Ba3Hf2ZrP6 (C2/m)

Ba3Hf2ZrP6 was built from BaZrP2 (R-3m) by replacing 66.7% of the Zr by Hf in an ordered pattern.

Method
r2SCAN: meta-GGA DFT, gave the structure
HSE06: hybrid DFT, relaxed for itself
PBEsol: plane-wave DFT, relaxed for itself
PET-OMat-S: machine-learned potential, relaxed for itself

Computing times, on virtual CPUs of a shared AMD EPYC server
Method | k-points | One run
r2SCAN | 5×5×4 | 94 s on 1 CPU
PBEsol | 5×5×4 | 59 s on 1 CPU
HSE06 | 5×5×4 | 80 s on 6 CPUs
PET-OMat-S | n/a | under 1 s on 1 CPU
One run is the wall time to compute the 12-atom cell from scratch, at fixed geometry with those k-points, plus any analysis of its bands, orbitals and charges, which differs between methods.

The formation energy's elemental references include orthorhombic P. HSE06 tends to make a metal's bands too wide and its moments too large, so a GGA is often nearer to measurement. The density of states is a broadened average over interpolated bands, and can be 20% or more from the value at the Fermi level itself.

Structure
{"space_group": "C2/m (No. 12)", "abc_angstrom": [6.881, 11.923, 7.585], "angles": [90, 107.62, 90], "sites": [["P", "8j", 0.2669, 0.3321, 0.3044], ["P", "4i", 0.2708, 0, 0.305], ["Hf", "4h", 0, 0.3332, 0.5], ["Zr", "2c", 0, 0, 0.5], ["Ba", "4g", 0, 0.1659, 0], ["Ba", "2b", 0, 0.5, 0]]}

Properties
Property | r2SCAN | HSE06 | PBEsol | PET-OMat-S
Formation energy (eV/atom) | −1.337 | −1.286 | −1.177 | −1.126
Volume per atom (Å³) | 24.71 | 24.56 | 23.63 | 24.85
Bulk modulus (GPa) | 76 | n/a | 77 | 73
Density of states within 0.4 eV of E_F (states/eV per atom) | 0.15 | 0.10 | 0.23 | n/a
Shear modulus (GPa) | 48 | n/a | 45 | 44
Debye temperature from elasticity (K) | 325 | n/a | 313 | 312

It has no band gap in r2SCAN. It has none in HSE06 either.

Stability
At 0 K, PBEsol finds no imaginary vibration at the zone centre.